Relaxed structures: La2PtAl3

In La2PtAl3, every La atom was replaced by Y or Lu. Each began in the structure of La2PtAl3, and the atoms and the lattice relaxed within its symmetry.

La2PtAl3 (R-3m), relaxed in BEEF-vdW (VASP):
{"group": "R-3m", "cell": {"a": 5.697, "c": 13.772}, "sites": [["Al", "9d", 0, 0.5, 0.5], ["La", "6c", 0, 0, 0.3754], ["Pt", "3a", 0, 0, 0]]}

La2PtAl3 (R-3m), relaxed in MS2 (VASP):
{"group": "R-3m", "cell": {"a": 5.62, "c": 13.63}, "sites": [["Al", "9d", 0, 0.5, 0.5], ["La", "6c", 0, 0, 0.374], ["Pt", "3a", 0, 0, 0]]}

Y2PtAl3 (R-3m), relaxed in PBEsol (our DFT code):
{"group": "R-3m", "cell": {"a": 5.485, "c": 13.075}, "sites": [["Al", "9d", 0, 0.5, 0.5], ["Pt", "3a", 0, 0, 0], ["Y", "6c", 0, 0, 0.3747]]}

Y2PtAl3 (R-3m), relaxed in BEEF-vdW (VASP):
{"group": "R-3m", "cell": {"a": 5.536, "c": 13.246}, "sites": [["Al", "9d", 0, 0.5, 0.5], ["Pt", "3a", 0, 0, 0], ["Y", "6c", 0, 0, 0.3751]]}

Y2PtAl3 (R-3m), relaxed in LDA (GPAW):
{"group": "R-3m", "cell": {"a": 5.439, "c": 12.955}, "sites": [["Al", "9d", 0, 0.5, 0.5], ["Pt", "3a", 0, 0, 0], ["Y", "6c", 0, 0, 0.3748]]}

Y2PtAl3 (R-3m), relaxed in MS2 (VASP):
{"group": "R-3m", "cell": {"a": 5.497, "c": 13.164}, "sites": [["Al", "9d", 0, 0.5, 0.5], ["Pt", "3a", 0, 0, 0], ["Y", "6c", 0, 0, 0.3744]]}

Lu2PtAl3 (R-3m), relaxed in PBEsol (our DFT code):
{"group": "R-3m", "cell": {"a": 5.4, "c": 12.895}, "sites": [["Al", "9d", 0, 0.5, 0.5], ["Lu", "6c", 0, 0, 0.3748], ["Pt", "3a", 0, 0, 0]]}

Lu2PtAl3 (R-3m), relaxed in BEEF-vdW (VASP):
{"group": "R-3m", "cell": {"a": 5.462, "c": 13.078}, "sites": [["Al", "9d", 0, 0.5, 0.5], ["Lu", "6c", 0, 0, 0.3752], ["Pt", "3a", 0, 0, 0]]}

Lu2PtAl3 (R-3m), relaxed in LDA (GPAW):
{"group": "R-3m", "cell": {"a": 5.349, "c": 12.76}, "sites": [["Al", "9d", 0, 0.5, 0.5], ["Lu", "6c", 0, 0, 0.3749], ["Pt", "3a", 0, 0, 0]]}

Lu2PtAl3 (R-3m), relaxed in MS2 (VASP):
{"group": "R-3m", "cell": {"a": 5.395, "c": 12.917}, "sites": [["Al", "9d", 0, 0.5, 0.5], ["Lu", "6c", 0, 0, 0.3746], ["Pt", "3a", 0, 0, 0]]}

Lu2PtAl3 (R-3m), held on the lattice of La2PtAl3, relaxed in r2SCAN (our DFT code):
{"group": "R-3m", "cell": {"a": 5.672, "c": 13.667}, "sites": [["Al", "9d", 0, 0.5, 0.5], ["Lu", "6c", 0, 0, 0.3744], ["Pt", "3a", 0, 0, 0]]}

Lu2PtAl3 (R-3m), held on the lattice of La2PtAl3, relaxed in PBEsol (our DFT code):
{"group": "R-3m", "cell": {"a": 5.626, "c": 13.511}, "sites": [["Al", "9d", 0, 0.5, 0.5], ["Lu", "6c", 0, 0, 0.3742], ["Pt", "3a", 0, 0, 0]]}

Lu2PtAl3 (R-3m), held on the lattice of La2PtAl3, relaxed in BEEF-vdW (VASP):
{"group": "R-3m", "cell": {"a": 5.698, "c": 13.77}, "sites": [["Al", "9d", 0, 0.5, 0.5], ["Lu", "6c", 0, 0, 0.3749], ["Pt", "3a", 0, 0, 0]]}

Lu2PtAl3 (R-3m), held on the lattice of La2PtAl3, relaxed in LDA (GPAW):
{"group": "R-3m", "cell": {"a": 5.585, "c": 13.41}, "sites": [["Al", "9d", 0, 0.5, 0.5], ["Lu", "6c", 0, 0, 0.3742], ["Pt", "3a", 0, 0, 0]]}

Lu2PtAl3 (R-3m), held on the lattice of La2PtAl3, relaxed in MS2 (VASP):
{"group": "R-3m", "cell": {"a": 5.621, "c": 13.627}, "sites": [["Al", "9d", 0, 0.5, 0.5], ["Lu", "6c", 0, 0, 0.3738], ["Pt", "3a", 0, 0, 0]]}
